Relaxed structures: ZrMoSi4

A uniaxial stress strained ZrMoSi4 along [001]. Positive strain is tensile. Indices refer to the conventional cell of the ordered crystal (P2). On the hexagonal axes of the simpler crystal in which Zr and Mo aren't told apart, [001] is of the type <10-10>. The atoms and the rest of the lattice relaxed, so that the only stress is the imposed one.

ZrMoSi4 (P2), -1.6% uniaxial strain along [001], relaxed in PBE (Quantum ESPRESSO):
{"group": "P2", "cell": {"a": 4.831, "b": 6.668, "c": 8.318, "beta": 90.47}, "sites": [["Mo", "1d", 0.5, 0.0022, 0.5], ["Mo", "2e", 0.2451, 0.6659, 0.7469], ["Si", "2e", 0.0085, 0.9925, 0.3327], ["Si", "2e", 0.0153, 0.3422, 0.1739], ["Si", "2e", 0.2519, 0.6665, 0.0886], ["Si", "2e", 0.2588, 0.6724, 0.4137], ["Si", "2e", 0.4844, 0.336, 0.3308], ["Si", "2e", 0.4914, 0.991, 0.1789], ["Zr", "1a", 0, 0.0011, 0], ["Zr", "1b", 0, 0.335, 0.5], ["Zr", "1c", 0.5, 0.3286, 0]]}

ZrMoSi4 (P2), -0.8% uniaxial strain along [001], relaxed in PBE (Quantum ESPRESSO):
{"group": "P2", "cell": {"a": 4.823, "b": 6.657, "c": 8.386, "beta": 90.47}, "sites": [["Mo", "1d", 0.5, 0.0028, 0.5], ["Mo", "2e", 0.2449, 0.6658, 0.7465], ["Si", "2e", 0.0083, 0.9931, 0.3321], ["Si", "2e", 0.015, 0.3414, 0.1748], ["Si", "2e", 0.2517, 0.6664, 0.0894], ["Si", "2e", 0.259, 0.6728, 0.4135], ["Si", "2e", 0.4842, 0.3359, 0.33], ["Si", "2e", 0.4915, 0.991, 0.1793], ["Zr", "1a", 0, 0.0012, 0], ["Zr", "1b", 0, 0.3351, 0.5], ["Zr", "1c", 0.5, 0.3283, 0]]}

ZrMoSi4 (P2), +0.8% uniaxial strain along [001], relaxed in PBE (Quantum ESPRESSO):
{"group": "P2", "cell": {"a": 4.807, "b": 6.637, "c": 8.521, "beta": 90.45}, "sites": [["Mo", "1d", 0.5, 0.0039, 0.5], ["Mo", "2e", 0.2446, 0.6657, 0.7455], ["Si", "2e", 0.0079, 0.9941, 0.3311], ["Si", "2e", 0.0144, 0.34, 0.1766], ["Si", "2e", 0.2514, 0.6662, 0.0917], ["Si", "2e", 0.2594, 0.6734, 0.4131], ["Si", "2e", 0.484, 0.3355, 0.3287], ["Si", "2e", 0.4917, 0.9911, 0.1801], ["Zr", "1a", 0, 0.0012, 0], ["Zr", "1b", 0, 0.335, 0.5], ["Zr", "1c", 0.5, 0.3281, 0]]}

ZrMoSi4 (P2), +1.6% uniaxial strain along [001], relaxed in PBE (Quantum ESPRESSO):
{"group": "P2", "cell": {"a": 4.799, "b": 6.628, "c": 8.589, "beta": 90.43}, "sites": [["Mo", "1d", 0.5, 0.0044, 0.5], ["Mo", "2e", 0.2445, 0.6657, 0.7449], ["Si", "2e", 0.0077, 0.9945, 0.3308], ["Si", "2e", 0.0141, 0.3394, 0.1774], ["Si", "2e", 0.2513, 0.6661, 0.0932], ["Si", "2e", 0.2596, 0.6737, 0.4129], ["Si", "2e", 0.484, 0.3353, 0.3282], ["Si", "2e", 0.4918, 0.9911, 0.1804], ["Zr", "1a", 0, 0.0012, 0], ["Zr", "1b", 0, 0.3349, 0.5], ["Zr", "1c", 0.5, 0.328, 0]]}

ZrMoSi4 (P2), +1.6% uniaxial strain along [001], other dimensions held, relaxed in PBE (Quantum ESPRESSO):
{"group": "P2", "cell": {"a": 4.815, "b": 6.647, "c": 8.589, "beta": 90.47}, "sites": [["Mo", "1d", 0.5, 0.0042, 0.5], ["Mo", "2e", 0.2445, 0.6656, 0.745], ["Si", "2e", 0.0079, 0.9942, 0.3309], ["Si", "2e", 0.0143, 0.3397, 0.1772], ["Si", "2e", 0.2514, 0.6662, 0.0928], ["Si", "2e", 0.2596, 0.6737, 0.4131], ["Si", "2e", 0.4838, 0.3354, 0.3284], ["Si", "2e", 0.4919, 0.991, 0.1804], ["Zr", "1a", 0, 0.0012, 0], ["Zr", "1b", 0, 0.335, 0.5], ["Zr", "1c", 0.5, 0.328, 0]]}
